Relaxed structures: Ba2ScNbO6

Biaxial strain was applied to Ba2ScNbO6 in the (001) plane. Positive strain is tensile. Indices refer to the conventional cell of the ordered crystal (P4/mmm). The atoms and the rest of the lattice relaxed, so that the only stress is the imposed one.

Ba2ScNbO6 (P4/mmm), -1% biaxial strain in the (001) plane, relaxed in PBEsol (Quantum ESPRESSO):
{"group": "P4/mmm", "cell": {"a": 4.052, "c": 8.311}, "sites": [["Ba", "2h", 0.5, 0.5, 0.2697], ["Nb", "1a", 0, 0, 0], ["O", "2e", 0, 0.5, 0.5], ["O", "2f", 0, 0.5, 0], ["O", "2g", 0, 0, 0.2343], ["Sc", "1b", 0, 0, 0.5]]}

Ba2ScNbO6 (P4/mmm), -2% biaxial strain in the (001) plane, relaxed in PBEsol (Quantum ESPRESSO):
{"group": "P4/mmm", "cell": {"a": 4.011, "c": 8.368}, "sites": [["Ba", "2h", 0.5, 0.5, 0.2699], ["Nb", "1a", 0, 0, 0], ["O", "2e", 0, 0.5, 0.5], ["O", "2f", 0, 0.5, 0], ["O", "2g", 0, 0, 0.2337], ["Sc", "1b", 0, 0, 0.5]]}

Ba2ScNbO6 (P4/mmm), -3% biaxial strain in the (001) plane, relaxed in PBEsol (Quantum ESPRESSO):
{"group": "P4/mmm", "cell": {"a": 3.97, "c": 8.429}, "sites": [["Ba", "2h", 0.5, 0.5, 0.2701], ["Nb", "1a", 0, 0, 0], ["O", "2e", 0, 0.5, 0.5], ["O", "2f", 0, 0.5, 0], ["O", "2g", 0, 0, 0.2331], ["Sc", "1b", 0, 0, 0.5]]}

Ba2ScNbO6 (P4/mmm), -3% biaxial strain in the (001) plane, relaxed in r2SCAN (VASP):
{"group": "P4/mmm", "cell": {"a": 3.992, "c": 8.475}, "sites": [["Ba", "2h", 0.5, 0.5, 0.27], ["Nb", "1a", 0, 0, 0], ["O", "2e", 0, 0.5, 0.5], ["O", "2f", 0, 0.5, 0], ["O", "2g", 0, 0, 0.2318], ["Sc", "1b", 0, 0, 0.5]]}

Ba2ScNbO6 (P4/mmm), -3% biaxial strain in the (001) plane, other dimensions held, relaxed in PBEsol (Quantum ESPRESSO):
{"group": "P4/mmm", "cell": {"a": 3.97, "c": 8.258}, "sites": [["Ba", "2h", 0.5, 0.5, 0.2696], ["Nb", "1a", 0, 0, 0], ["O", "2e", 0, 0.5, 0.5], ["O", "2f", 0, 0.5, 0], ["O", "2g", 0, 0, 0.2354], ["Sc", "1b", 0, 0, 0.5]]}
